Relaxed structures: InSe

Biaxial strain was applied to InSe in the (001) plane. Positive strain is tensile. The atoms and the rest of the lattice relaxed, so that the only stress is the imposed one.

InSe (C2/m), relaxed in vdW-DF-cx (SIESTA):
{"group": "C2/m", "cell": {"a": 12.034, "b": 4.18, "c": 4.491, "beta": 110.62}, "sites": [["In", "4i", 0.1155, 0, 0.9872], ["Se", "4i", 0.1522, 0.5, 0.6335]]}

InSe (C2/m), +1.2% biaxial strain in the (001) plane, relaxed in PBE+D3(BJ) (VASP):
{"group": "C2/m", "cell": {"a": 12.035, "b": 4.19, "c": 4.393, "beta": 110.95}, "sites": [["In", "4i", 0.1163, 0, 0.9924], ["Se", "4i", 0.1513, 0.5, 0.6325]]}

InSe (C2/m), +1.2% biaxial strain in the (001) plane, relaxed in r2SCAN+rVV10 (VASP):
{"group": "C2/m", "cell": {"a": 11.901, "b": 4.16, "c": 4.595, "beta": 110.41}, "sites": [["In", "4i", 0.1141, 0, 0.973], ["Se", "4i", 0.1561, 0.5, 0.6475]]}

InSe (C2/m), +2.4% biaxial strain in the (001) plane, relaxed in PBE+D3(BJ) (VASP):
{"group": "C2/m", "cell": {"a": 12.112, "b": 4.24, "c": 4.298, "beta": 110.31}, "sites": [["In", "4i", 0.1176, 0, 0.2291], ["Se", "4i", 0.1498, 0.5, 0.6673]]}

InSe (C2/m), +2.4% biaxial strain in the (001) plane, relaxed in r2SCAN+rVV10 (VASP):
{"group": "C2/m", "cell": {"a": 12.042, "b": 4.209, "c": 4.483, "beta": 110.54}, "sites": [["In", "4i", 0.1151, 0, 0.982], ["Se", "4i", 0.1549, 0.5, 0.6459]]}

InSe (C2/m), +3.6% biaxial strain in the (001) plane, relaxed in PBE+D3(BJ) (VASP):
{"group": "C2/m", "cell": {"a": 12.131, "b": 4.29, "c": 4.219, "beta": 108.97}, "sites": [["In", "4i", 0.1186, 0, 0.2184], ["Se", "4i", 0.1489, 0.5, 0.6652]]}

InSe (C2/m), +3.6% biaxial strain in the (001) plane, relaxed in r2SCAN+rVV10 (VASP):
{"group": "C2/m", "cell": {"a": 12.184, "b": 4.259, "c": 4.379, "beta": 110.72}, "sites": [["In", "4i", 0.1162, 0, 0.9924], ["Se", "4i", 0.1536, 0.5, 0.6445]]}

InSe (C2/m), +3.6% biaxial strain in the (001) plane, relaxed in vdW-DF-cx (SIESTA):
{"group": "C2/m", "cell": {"a": 12.251, "b": 4.331, "c": 4.219, "beta": 108.55}, "sites": [["In", "4i", 0.119, 0, 0.2084], ["Se", "4i", 0.1482, 0.5, 0.6635]]}

InSe (C2/m), +3.6% biaxial strain in the (001) plane, other dimensions held, relaxed in PBE+D3(BJ) (VASP):
{"group": "C2/m", "cell": {"a": 12.32, "b": 4.29, "c": 4.522, "beta": 111.49}, "sites": [["In", "4i", 0.1157, 0, 0.9843], ["Se", "4i", 0.1532, 0.5, 0.6454]]}

InSe (C2/m), +3.6% biaxial strain in the (001) plane, other dimensions held, relaxed in r2SCAN+rVV10 (VASP):
{"group": "C2/m", "cell": {"a": 12.184, "b": 4.259, "c": 4.745, "beta": 110.98}, "sites": [["In", "4i", 0.114, 0, 0.9699], ["Se", "4i", 0.1571, 0.5, 0.6623]]}
